Relaxed structures: Ti6AuGa5

In Ti6AuGa5, one Ti atom in 18 (next to 2 Au, 6 Ga and 4 Ti) was replaced by Sc, Ta or W. All runs used one cell of 36 atoms, in which the atoms and the lattice relaxed.

Ti6AuGa5 (Immm), relaxed in PBEsol:
{"group": "Immm", "cell": {"a": 3.93, "b": 7.915, "c": 11.797}, "sites": [["Au", "2b", 0, 0.5, 0.5], ["Ga", "2c", 0, 0, 0.5], ["Ga", "4i", 0, 0, 0.1599], ["Ga", "4j", 0, 0.5, 0.1714], ["Ti", "4g", 0, 0.2637, 0], ["Ti", "8l", 0, 0.2418, 0.3319]]}

Sc substituting for Ti (next to 2 Au, 6 Ga and 4 Ti) in Ti6AuGa5 (Immm), 1 in 18, relaxed in r2SCAN:
{"group": "Imm2", "cell": {"a": 11.946, "b": 11.984, "c": 7.941}, "sites": [["Au", "2a", 0, 0, 0.1668], ["Au", "4c", 0.1685, 0.5, 0.6663], ["Ga", "2a", 0, 0, 0.6666], ["Ga", "4c", 0.1691, 0.5, 0.1684], ["Ga", "4d", 0, 0.3273, 0.1678], ["Ga", "4d", 0, 0.335, 0.664], ["Ga", "8e", 0.1659, 0.1605, 0.1669], ["Ga", "8e", 0.1663, 0.1696, 0.6669], ["Sc", "2b", 0, 0.5, 0.9232], ["Ti", "2b", 0, 0.5, 0.4066], ["Ti", "4c", 0.1655, 0, 0.9055], ["Ti", "4c", 0.167, 0, 0.4288], ["Ti", "4d", 0, 0.1666, 0.4239], ["Ti", "4d", 0, 0.1681, 0.9093], ["Ti", "8e", 0.166, 0.3323, 0.4099], ["Ti", "8e", 0.1701, 0.3282, 0.9235]]}

Sc substituting for Ti (next to 2 Au, 6 Ga and 4 Ti) in Ti6AuGa5 (Immm), 1 in 18, relaxed in PBEsol:
{"group": "Imm2", "cell": {"a": 11.84, "b": 11.868, "c": 7.908}, "sites": [["Au", "2a", 0, 0, 0.1668], ["Au", "4c", 0.1685, 0.5, 0.6659], ["Ga", "2a", 0, 0, 0.6667], ["Ga", "4c", 0.1689, 0.5, 0.1684], ["Ga", "4d", 0, 0.3268, 0.1678], ["Ga", "4d", 0, 0.336, 0.6641], ["Ga", "8e", 0.166, 0.16, 0.1669], ["Ga", "8e", 0.1664, 0.1703, 0.6669], ["Sc", "2b", 0, 0.5, 0.9247], ["Ti", "2b", 0, 0.5, 0.4055], ["Ti", "4c", 0.1654, 0, 0.9044], ["Ti", "4c", 0.167, 0, 0.4299], ["Ti", "4d", 0, 0.1666, 0.4248], ["Ti", "4d", 0, 0.1682, 0.9084], ["Ti", "8e", 0.166, 0.3323, 0.4093], ["Ti", "8e", 0.1698, 0.3286, 0.9242]]}

Ta substituting for Ti (next to 2 Au, 6 Ga and 4 Ti) in Ti6AuGa5 (Immm), 1 in 18, relaxed in r2SCAN:
{"group": "Imm2", "cell": {"a": 11.89, "b": 11.907, "c": 7.969}, "sites": [["Au", "2a", 0, 0, 0.9999], ["Au", "4d", 0, 0.3329, 0.0025], ["Ga", "2a", 0, 0, 0.5001], ["Ga", "4c", 0.1592, 0.5, 0.0011], ["Ga", "4c", 0.1729, 0.5, 0.4982], ["Ga", "4d", 0, 0.3311, 0.4984], ["Ga", "8e", 0.1605, 0.1667, 0.9998], ["Ga", "8e", 0.1712, 0.1667, 0.4999], ["Ta", "2b", 0, 0.5, 0.7339], ["Ti", "2b", 0, 0.5, 0.2685], ["Ti", "4c", 0.1682, 0, 0.2579], ["Ti", "4c", 0.1685, 0, 0.7415], ["Ti", "4d", 0, 0.1663, 0.2627], ["Ti", "4d", 0, 0.1665, 0.7378], ["Ti", "8e", 0.1675, 0.3338, 0.7419], ["Ti", "8e", 0.168, 0.333, 0.2577]]}

Ta substituting for Ti (next to 2 Au, 6 Ga and 4 Ti) in Ti6AuGa5 (Immm), 1 in 18, relaxed in PBEsol:
{"group": "Imm2", "cell": {"a": 11.782, "b": 11.807, "c": 7.934}, "sites": [["Au", "2b", 0, 0.5, 0.9999], ["Au", "4d", 0, 0.1671, 0.0023], ["Ga", "2b", 0, 0.5, 0.5001], ["Ga", "4c", 0.1587, 0, 0.0013], ["Ga", "4c", 0.1738, 0, 0.4983], ["Ga", "4d", 0, 0.1691, 0.4984], ["Ga", "8e", 0.1595, 0.3333, 0.9998], ["Ga", "8e", 0.1719, 0.3333, 0.4999], ["Ta", "2a", 0, 0, 0.7332], ["Ti", "2a", 0, 0, 0.2692], ["Ti", "4c", 0.1682, 0.5, 0.2589], ["Ti", "4c", 0.1684, 0.5, 0.7406], ["Ti", "4d", 0, 0.3335, 0.7362], ["Ti", "4d", 0, 0.3338, 0.2641], ["Ti", "8e", 0.1678, 0.1663, 0.7411], ["Ti", "8e", 0.1681, 0.167, 0.2586]]}

W substituting for Ti (next to 2 Au, 6 Ga and 4 Ti) in Ti6AuGa5 (Immm), 1 in 18, relaxed in r2SCAN:
{"group": "Imm2", "cell": {"a": 11.833, "b": 11.895, "c": 7.971}, "sites": [["Au", "2a", 0, 0, 0.9998], ["Au", "4d", 0, 0.3328, 0.0024], ["Ga", "2a", 0, 0, 0.4996], ["Ga", "4c", 0.1556, 0.5, 0.0002], ["Ga", "4c", 0.1723, 0.5, 0.4987], ["Ga", "4d", 0, 0.3318, 0.4988], ["Ga", "8e", 0.1606, 0.1666, 0], ["Ga", "8e", 0.172, 0.1673, 0.4999], ["Ti", "2b", 0, 0.5, 0.2714], ["Ti", "4c", 0.1683, 0, 0.2587], ["Ti", "4c", 0.1698, 0, 0.7398], ["Ti", "4d", 0, 0.1658, 0.7369], ["Ti", "4d", 0, 0.1671, 0.2635], ["Ti", "8e", 0.1651, 0.3358, 0.7421], ["Ti", "8e", 0.1681, 0.3327, 0.2581], ["W", "2b", 0, 0.5, 0.731]]}

W substituting for Ti (next to 2 Au, 6 Ga and 4 Ti) in Ti6AuGa5 (Immm), 1 in 18, relaxed in PBEsol:
{"group": "Imm2", "cell": {"a": 11.737, "b": 11.806, "c": 7.924}, "sites": [["Au", "2a", 0, 0, 0.9999], ["Au", "4d", 0, 0.3329, 0.002], ["Ga", "2a", 0, 0, 0.4997], ["Ga", "4c", 0.1557, 0.5, 0.0003], ["Ga", "4c", 0.1729, 0.5, 0.4989], ["Ga", "4d", 0, 0.3316, 0.4988], ["Ga", "8e", 0.1598, 0.1667, 0], ["Ga", "8e", 0.1724, 0.1672, 0.4999], ["Ti", "2b", 0, 0.5, 0.2713], ["Ti", "4c", 0.1681, 0, 0.2592], ["Ti", "4c", 0.1696, 0, 0.7396], ["Ti", "4d", 0, 0.1657, 0.7361], ["Ti", "4d", 0, 0.1671, 0.2642], ["Ti", "8e", 0.1655, 0.3356, 0.7416], ["Ti", "8e", 0.1682, 0.3327, 0.2585], ["W", "2b", 0, 0.5, 0.731]]}
